Rb3VO4 (P-43m)

Rb3VO4 was modelled from Na3VO4 (P-43m) by replacing Na by Rb.

Method
r2SCAN: meta-GGA DFT (VASP), gave the structure
HSE06: hybrid DFT (Quantum ESPRESSO), at the r2SCAN geometry
PBEsol: plane-wave DFT (VASP), relaxed for itself
LDA+U: plane-wave DFT (Quantum ESPRESSO; U = 2.25 eV on V 3d with atomic projectors), relaxed for itself

Computing times, on virtual CPUs of a shared Intel Xeon server
Method | k-points | One run
r2SCAN (VASP) | 5×5×5 | not given
PBEsol (VASP) | 5×5×5 | not given
LDA+U (Quantum ESPRESSO) | 5×5×5 | 2 min on 1 CPU
mBEEF (VASP) | 5×5×5 | not given
LAK (VASP) | 5×5×5 | not given
HSE06 (Quantum ESPRESSO) | 3×3×3 | 5.2 min on 12 CPUs
HSE06+BSE (VASP) | 5×5×5 | not given
One run is the wall time to compute the 8-atom cell from scratch, at fixed geometry with those k-points, plus any analysis of its bands, orbitals and charges, which differs between methods. The time of a method with +BSE in its name includes its semilocal bands and screening, but not the run whose gap it borrows.

Properties
Property | Method and value
Band gap (eV) | r2SCAN gives 2.93, HSE06 gives 3.81, PBEsol gives 2.59, LDA+U gives 2.46
Formation energy (eV/atom) | r2SCAN gives −2.257, PBEsol gives −2.113
Volume per atom (Å³) | r2SCAN gives 22.65, PBEsol gives 22.20, LDA+U gives 20.94
Mean static permittivity | PBEsol gives 6.3
Bulk modulus (GPa) | PBEsol gives 35
Harmonic-mean electron mass (m_e) | r2SCAN gives 0.830, PBEsol gives 0.824
Mean electronic permittivity | PBEsol gives 2.74
Shear modulus (GPa) | PBEsol gives 8

In r2SCAN the gap is direct; the valence edge is mainly O p; the conduction edge is mainly Rb s and Rb d. Excitons were added by the Bethe-Salpeter equation (HSE06+BSE, in VASP), on PBEsol bands moved rigidly to the gap of HSE06. In tests, such excitons' binding energies lay up to 35% above those of published calculations. The ions are held still. In a polar crystal their screening weakens the real binding, at times severalfold if it is well under 1 eV. HSE06's gap is often 1 to 3 eV too narrow in a wide-gap crystal, and about 1 eV in a thin film, which puts the excitons too low by as much, and an index up to 15% too high. In HSE06+BSE, the lowest direct exciton's binding energy is 1.51 eV and the lowest bright exciton's energy is 2.64 eV. The binding energy counts from the smallest direct gap, and that exciton is dark or weak.

Stability
At 0 K, PBEsol finds it unstable, with imaginary vibration at the zone centre (down to 30i cm⁻¹), though PBEsol in the program Quantum ESPRESSO finds no imaginary vibration at the zone centre.

Structure
The crystal is cubic (P-43m). Its primitive cell in extended XYZ format, in Å:
8
Lattice="5.6586 0 0 0 5.6586 0 0 0 5.6586" pbc="T T T"
O 0.998 0.998 0.998
O 0.998 4.661 4.661
O 4.661 4.661 0.998
O 4.661 0.998 4.661
Rb 0 2.829 2.829
Rb 2.829 0 2.829
Rb 2.829 2.829 0
V 0 0 0

Rb has 4 O at 2.78 Å; V has 4 O at 1.73 Å.